Relaxed structures: CsLiHgSe2

One point defect at a time was put into CsLiHgSe2: Se vacancy; Cs interstitial. The perfect cell has 30 atoms. Its lattice was held, and the atoms relaxed.

CsLiHgSe2 (C2/m), relaxed in r2SCAN:
{"group": "C2/m", "cell": {"a": 6.401, "b": 14.949, "c": 6.44, "beta": 90.0}, "sites": [["Cs", "4i", 0.25, 0, 0.7336], ["Hg", "4f", 0.25, 0.25, 0.5], ["Li", "4g", 0, 0.25, 0], ["Se", "8j", 0.2499, 0.3579, 0.786]]}

CsLiHgSe2 (C2/m), relaxed in PBEsol:
{"group": "C2/m", "cell": {"a": 6.29, "b": 14.712, "c": 6.333, "beta": 90.02}, "sites": [["Cs", "4i", 0.2499, 0.5, 0.732], ["Hg", "4f", 0.25, 0.25, 0.5], ["Li", "4g", 0, 0.25, 0], ["Se", "8j", 0.2498, 0.1392, 0.7871]]}

CsLiHgSe2 (C2/m), relaxed in r2SCAN+D3(BJ)-ATM:
{"group": "C2/m", "cell": {"a": 6.333, "b": 14.844, "c": 6.383, "beta": 90.0}, "sites": [["Cs", "4i", 0.2499, 0.5, 0.2681], ["Hg", "4f", 0.25, 0.25, 0.5], ["Li", "4g", 0, 0.25, 0], ["Se", "8j", 0.2499, 0.141, 0.2128]]}

A neutral Se vacancy in CsLiHgSe2 (C2/m), 30-atom cell, relaxed in r2SCAN:
29
Lattice="-6.4014 0 6.4404 3.2005 -7.4743 6.4402 3.2005 7.4743 6.4402" pbc="T T T"
Hg 0.212 -0.016 3.143
Se -0.001 -1.607 5.004
Li -1.613 0.072 6.392
Li -4.666 0.017 6.487
Li 1.356 -0.253 6.69
Se 0.042 5.837 7.726
Se 3.266 -5.853 7.768
Se 3.173 -1.626 7.775
Se 0.113 1.601 7.837
Cs -3.099 3.656 7.939
Cs -0.014 -3.845 8.082
Se -3.066 -1.348 8.069
Cs 3.279 3.768 8.179
Hg -0.882 -0.312 9.291
Hg 2.938 0.019 9.603
Hg 0.059 7.432 9.577
Hg -3.35 0.804 10.814
Cs -3.131 -3.603 11.048
Cs 3.128 -3.702 11.109
Cs 0.144 3.691 11.149
Se 0 -5.874 11.388
Se 0.06 -1.533 11.351
Se 3.283 1.605 11.445
Se -3.099 5.772 11.496
Li 1.646 0.019 12.753
Li 4.875 -0.035 12.82
Li -1.376 -0.314 13.038
Se -0.051 1.521 14.227
Hg -0.029 -0.076 16.102

A neutral Se vacancy in CsLiHgSe2 (C2/m), 30-atom cell, relaxed in PBEsol:
29
Lattice="-6.2913 0 6.3346 3.1436 -7.356 6.3326 3.1436 7.356 6.3326" pbc="T T T"
Hg 0.202 -0.012 3.076
Se -0.015 -1.612 4.924
Li -1.574 0.084 6.278
Li -4.604 0.037 6.357
Li 1.373 -0.24 6.56
Se 3.197 -5.705 7.626
Se 0.042 5.704 7.6
Se 3.129 -1.658 7.66
Se 0.152 1.61 7.731
Cs -3.037 3.597 7.826
Cs -0.007 -3.782 7.949
Se -3.039 -1.334 7.947
Cs 3.235 3.711 8.052
Hg -0.862 -0.302 9.139
Hg 2.778 0.022 9.441
Hg 0.047 7.313 9.43
Hg -3.321 0.637 10.608
Cs 3.105 -3.641 10.919
Cs -3.067 -3.54 10.868
Cs 0.143 3.622 10.961
Se 0.004 -5.726 11.204
Se 0.102 -1.538 11.165
Se 3.235 1.622 11.249
Se -3.039 5.657 11.314
Li 1.632 0.035 12.565
Li 4.786 -0.032 12.603
Li -1.374 -0.286 12.806
Se -0.055 1.548 13.983
Hg -0.081 -0.063 15.835

A neutral Se vacancy in CsLiHgSe2 (C2/m), 30-atom cell, relaxed in r2SCAN+D3(BJ)-ATM:
29
Lattice="-6.3333 0 6.3835 3.1667 -7.4219 6.3835 3.1667 7.4219 6.3835" pbc="T T T"
Hg 0.268 -0.029 3.097
Se -0.003 -1.611 4.96
Li -1.6 0.074 6.323
Li -4.632 0.028 6.403
Li 1.337 -0.279 6.646
Se 3.232 -5.793 7.69
Se 3.153 -1.638 7.705
Se 0.045 5.777 7.65
Se 0.125 1.587 7.777
Cs -3.062 3.634 7.883
Cs -0.013 -3.816 8.016
Se -3.08 -1.35 7.985
Cs 3.243 3.728 8.101
Hg -0.935 -0.318 9.21
Hg 2.86 0.016 9.52
Hg 0.078 7.378 9.492
Hg -3.3 0.888 10.808
Cs -3.1 -3.585 10.948
Cs 3.111 -3.687 11.001
Cs 0.133 3.653 11.043
Se 0.082 -1.524 11.244
Se 0.003 -5.811 11.286
Se 3.262 1.609 11.346
Se -3.063 5.714 11.392
Li 1.642 0.028 12.646
Li 4.826 -0.039 12.705
Li -1.348 -0.317 12.926
Se -0.05 1.532 14.09
Hg -0.044 -0.072 15.955

A neutral Cs interstitial in CsLiHgSe2 (C2/m), 30-atom cell, relaxed in r2SCAN:
{"group": "C2", "cell": {"a": 14.383, "b": 14.949, "c": 9.081, "beta": 108.75}, "sites": [["Cs", "2a", 0, 0.4972, 0], ["Cs", "4c", 0.0275, 0.9971, 0.2479], ["Cs", "4c", 0.1729, 0.4971, 0.5643], ["Cs", "4c", 0.2478, 0.4972, 0.1115], ["Hg", "4c", 0.0747, 0.738, 0.1736], ["Hg", "4c", 0.0748, 0.2562, 0.1739], ["Hg", "4c", 0.2499, 0.7471, 0.4999], ["Li", "2b", 0, 0.2424, 0.5], ["Li", "2b", 0, 0.7519, 0.5], ["Li", "4c", 0.1679, 0.2455, 0.825], ["Li", "4c", 0.1679, 0.7488, 0.825], ["Se", "4c", 0.0229, 0.6381, 0.7205], ["Se", "4c", 0.023, 0.3561, 0.7206], ["Se", "4c", 0.147, 0.1355, 0.5833], ["Se", "4c", 0.1471, 0.8588, 0.5834], ["Se", "4c", 0.1721, 0.1503, 0.0786], ["Se", "4c", 0.1722, 0.8439, 0.0787]]}

A neutral Cs interstitial in CsLiHgSe2 (C2/m), 30-atom cell, relaxed in PBEsol:
{"group": "C2", "cell": {"a": 14.14, "b": 14.712, "c": 8.928, "beta": 108.8}, "sites": [["Cs", "2a", 0, 0.4971, 0], ["Cs", "4c", 0.026, 0.9971, 0.2438], ["Cs", "4c", 0.1741, 0.4971, 0.5633], ["Cs", "4c", 0.2476, 0.4971, 0.1097], ["Hg", "4c", 0.0728, 0.7383, 0.1755], ["Hg", "4c", 0.0728, 0.256, 0.1758], ["Hg", "4c", 0.2499, 0.7471, 0.4999], ["Li", "2b", 0, 0.2422, 0.5], ["Li", "2b", 0, 0.7521, 0.5], ["Li", "4c", 0.1685, 0.7498, 0.8238], ["Li", "4c", 0.1685, 0.2444, 0.8239], ["Se", "4c", 0.0254, 0.6352, 0.7192], ["Se", "4c", 0.0255, 0.3591, 0.7193], ["Se", "4c", 0.146, 0.1319, 0.5804], ["Se", "4c", 0.146, 0.8624, 0.5804], ["Se", "4c", 0.1716, 0.1488, 0.0791], ["Se", "4c", 0.1717, 0.8454, 0.0791]]}

A neutral Cs interstitial in CsLiHgSe2 (C2/m), 30-atom cell, relaxed in r2SCAN+D3(BJ)-ATM:
{"group": "C2", "cell": {"a": 14.252, "b": 14.844, "c": 8.992, "beta": 108.84}, "sites": [["Cs", "2a", 0, 0.4971, 0], ["Cs", "4c", 0.0259, 0.9971, 0.2452], ["Cs", "4c", 0.1745, 0.4971, 0.5631], ["Cs", "4c", 0.247, 0.4972, 0.1092], ["Hg", "4c", 0.0738, 0.7375, 0.1749], ["Hg", "4c", 0.0738, 0.2567, 0.1752], ["Hg", "4c", 0.2499, 0.7471, 0.4999], ["Li", "2b", 0, 0.2425, 0.5], ["Li", "2b", 0, 0.7518, 0.5], ["Li", "4c", 0.1684, 0.2449, 0.8248], ["Li", "4c", 0.1684, 0.7493, 0.8248], ["Se", "4c", 0.0251, 0.6367, 0.7201], ["Se", "4c", 0.0251, 0.3575, 0.7202], ["Se", "4c", 0.1463, 0.1341, 0.5829], ["Se", "4c", 0.1463, 0.8602, 0.583], ["Se", "4c", 0.1717, 0.1502, 0.079], ["Se", "4c", 0.1717, 0.8441, 0.079]]}
